Triclinic MgCd4Te2Se3 from first principles

MgCd4Te2Se3 was built from MgZn4O5 (I-4; itself made from ZnO by substitution) by replacing O by Se, then replacing 40% of the Se by Te in an ordered pattern, then replacing Zn by Cd.

Structure relaxed by PBEsol in our DFT code. Also run on that structure: the hybrid HSE06 (our DFT code) and r2SCAN (GPAW). Relaxed separately: the machine-learned potential PET-OMat-S.

Computing times, on virtual CPUs of a shared AMD EPYC server
Method | k-points | One run
PBEsol (our DFT code) | 7×7×5 | 4 min on 2 CPUs
r2SCAN (GPAW) | 7×7×5 | not given
HSE06 (our DFT code) | 7×7×5 | 1.8 min on 16 CPUs
DD-RSH-CAM (VASP) | 4×4×3 | not given
PET-OMat-S | n/a | under 1 s on 1 CPU
One run is the wall time to compute the 10-atom cell from scratch, at fixed geometry with those k-points, plus any analysis of its bands, orbitals and charges, which differs between methods. One run of DD-RSH-CAM (VASP) leaves out the run for its permittivity.

Spin-orbit coupling is left out of the properties listed below, though the crystal holds Te.

The crystal is triclinic (P1). Its primitive cell in POSCAR format:
MgCd4Te2Se3
1.0
-4.917 4.9209 3.1101
4.9184 -4.9219 3.1139
4.9128 4.9176 -3.1117
Se Te Mg Cd
3 2 1 4
Direct
0.8445 0.5485 0.8999
0.4536 0.3478 0.2981
0.2442 0.7529 0.4984
0.6468 0.946 0.1008
0.0583 0.155 0.7015
0.5175 0.4947 0.0135
0.8894 0.6818 0.5977
0.6879 0.1024 0.7907
0.2815 0.8931 0.201
0.1263 0.3278 0.3984

Mg has 2 Se at 2.57 and 2 Te at 2.77 to 2.78 Å.

Property | PBEsol | HSE06 | PET-OMat-S | r2SCAN
Band gap (eV) | 0.83 | 1.83 | n/a | 1.44
Formation energy (eV/atom) | −0.594 | n/a | −0.657 | n/a
Volume per atom (Å³) | 30.10 | n/a | 31.82 | n/a
Bulk modulus (GPa) | n/a | n/a | 40 | n/a
Harmonic-mean electron mass (m_e) | 0.082 | 0.129 | n/a | 0.125
Harmonic-mean hole mass (m_e) | 0.21 | 0.33 | n/a | 0.31

In PBEsol the gap is direct; the valence edge is mainly Te p and Se p.

At 0 K, PET-OMat-S finds no imaginary vibration in a supercell of 80 atoms.